Relaxed structures: WN

The outermost plane of W on both faces of a (10-10) film of WN was replaced by Ga, In or Ta. The film has 12 atoms in its cell. They relaxed, at the in-plane lattice that an earlier step gave it.

A (10-10) film of WN, about 8 Å thick, relaxed in PBE (VASP):
12
Lattice="2.9159 0 0 0 6.4543 0 0 0 18.8974" pbc="T T F"
N 1.458 6.303 6.455
W 1.458 4.389 6.698
N 0 2.924 7.121
W 0 0.954 7.417
W 0 4.205 8.981
N 0 6.235 9.077
N 1.458 3.008 9.821
W 1.458 0.977 9.916
W 1.458 4.181 11.48
N 1.458 6.151 11.777
W 0 1.162 12.199
N 0 3.076 12.442

A (10-10) film of WN, about 8 Å thick, with Ga for the outermost W, relaxed in PBE (VASP):
12
Lattice="2.9159 0 0 0 6.4543 0 0 0 18.9863" pbc="T T F"
N 1.458 0.152 6.059
N 0 2.793 6.305
W 0 0.967 6.894
Ga 1.458 3.644 7.229
N 0 0.01 8.686
W 0 4.536 9.437
W 1.458 1.309 9.549
N 1.458 3.237 10.301
Ga 0 0.417 11.757
W 1.458 4.194 12.092
N 1.458 6.02 12.681
N 0 3.379 12.927

A (10-10) film of WN, about 8 Å thick, with In for the outermost W, relaxed in PBE (VASP):
12
Lattice="2.9159 0 0 0 6.4543 0 0 0 18.9863" pbc="T T F"
In 1.458 4.484 5.644
N 1.458 0.312 6.268
W 0 0.953 7.365
N 0 2.864 7.537
N 0 5.963 8.809
W 0 3.98 9.11
W 1.458 0.753 9.876
N 1.458 2.736 10.178
N 1.458 6.091 11.449
W 1.458 4.18 11.621
N 0 3.539 12.719
In 0 1.257 13.342

A (10-10) film of WN, about 8 Å thick, with Ta for the outermost W, relaxed in PBE (VASP):
12
Lattice="2.9159 0 0 0 6.4543 0 0 0 18.9863" pbc="T T F"
N 1.458 6.375 6.41
Ta 1.458 4.391 6.651
N 0 2.89 7.145
W 0 0.912 7.453
W 0 4.209 8.999
N 0 6.232 9.125
N 1.458 3.005 9.861
W 1.458 0.982 9.987
W 1.458 4.14 11.533
N 1.458 6.117 11.842
Ta 0 1.164 12.335
N 0 3.148 12.576
